Computed properties of ZrMoTi2Si4 (Pmmm)

This crystal was modelled from ZrNbTi2Si4 (Pmm2; itself made from TiSi by substitution) by replacing Nb by Mo.

How was it computed?
The geometry is from PBEsol (GPAW, 550 eV cutoff) under symmetry constraints. Values from the machine-learned potential PET-OMat-S follow a separate relaxation.

Computing times, on virtual CPUs of a shared server
Method | k-points | One run
PBEsol (GPAW) | 11×5×9 | 2.9 min on 4 CPUs
PET-OMat-S | n/a | 1.4 s on 1 CPU
One run is the wall time to compute the 8-atom cell from scratch, at fixed geometry with those k-points, plus any analysis of its bands, orbitals and charges, which differs between methods.

A machine-learned potential finds that this structure, once disturbed, distorts and gains at least 254 meV per atom. The density of states is a broadened average over interpolated bands, and can be 20% or more from the value at the Fermi level itself.

What does the calculation predict?
Formation energy (eV/atom): PBEsol gives −0.478, PET-OMat-S gives −0.398
Volume per atom (Å³): PBEsol gives 15.04, PET-OMat-S gives 15.57
Density of states at E_F (states/eV per atom): PBEsol gives 0.56

It has no band gap in PBEsol, and the states at the Fermi level are mainly Ti d and Mo d.

What is known of its stability?
At 0 K, PET-OMat-S finds it unstable, with imaginary vibration at the zone centre (down to 124i cm⁻¹).

Where are the atoms?
The crystal is orthorhombic (Pmmm). Its primitive cell in extended XYZ format, in Å:
8
Lattice="3.581 0 0 0 7.5381 0 0 0 4.4572" pbc="T T T"
Si 0 5.745 2.455
Si 0 1.793 2.455
Si 1.791 1.838 0.226
Si 1.791 5.7 0.226
Ti 1.791 0 2.455
Ti 0 0 0.226
Zr 1.791 3.769 2.455
Mo 0 3.769 0.226